Crystal record: Au3Zn3As2 (Pmm2)

Au3Zn3As2 was modelled from Pt3Zn3Sb2 (Pmm2; itself made from Ag3Sn by substitution) by replacing Sb by As, then replacing Pt by Au.

Method
We optimised the atoms and lattice with plane-wave PBEsol in VASP, keeping the symmetry.

Computing times, on virtual CPUs of a shared server
Method | k-points | One run
PBEsol (VASP) | 8×7×8 | 2.8 min on 2 CPUs
rSCAN (VASP) | 8×7×8 | 10 min on 8 CPUs
One run is the wall time to compute the 8-atom cell from scratch, at fixed geometry with those k-points, plus any analysis of its bands, orbitals and charges, which differs between methods.

The cell's proportions changed by 31% as it relaxed. A machine-learned potential finds that this structure, once disturbed, distorts and gains at least 34 meV per atom. The density of states is a broadened average over interpolated bands, and can be 20% or more from the value at the Fermi level itself.

Structure
The crystal is orthorhombic (Pmm2). Its primitive cell in JSON:
{"lattice_angstrom": [[5.2335, 0.0, 0.0], [0.0, 6.7996, 0.0], [0.0, 0.0, 4.0053]], "species": ["Zn", "Zn", "Zn", "As", "As", "Au", "Au", "Au"], "fractional": [[0.0, 0.5, 0.4414], [0.5, 0.2549, 0.0586], [0.5, 0.7451, 0.0586], [0.0, 0.0, 0.4432], [0.5, 0.5, 0.5547], [0.5, 0.0, 0.5518], [0.0, 0.2595, 0.9458], [0.0, 0.7405, 0.9458]]}

Properties
Property | PBEsol
Formation energy (eV/atom) | 0.048
Volume per atom (Å³) | 17.82
Density of states at E_F (states/eV per atom) | 0.33

It has no band gap in PBEsol. The machine-learned potential MACE-MPA-0 has no result, as it relaxes the crystal to another structure.

Stability
In PBEsol it is unstable against its elements.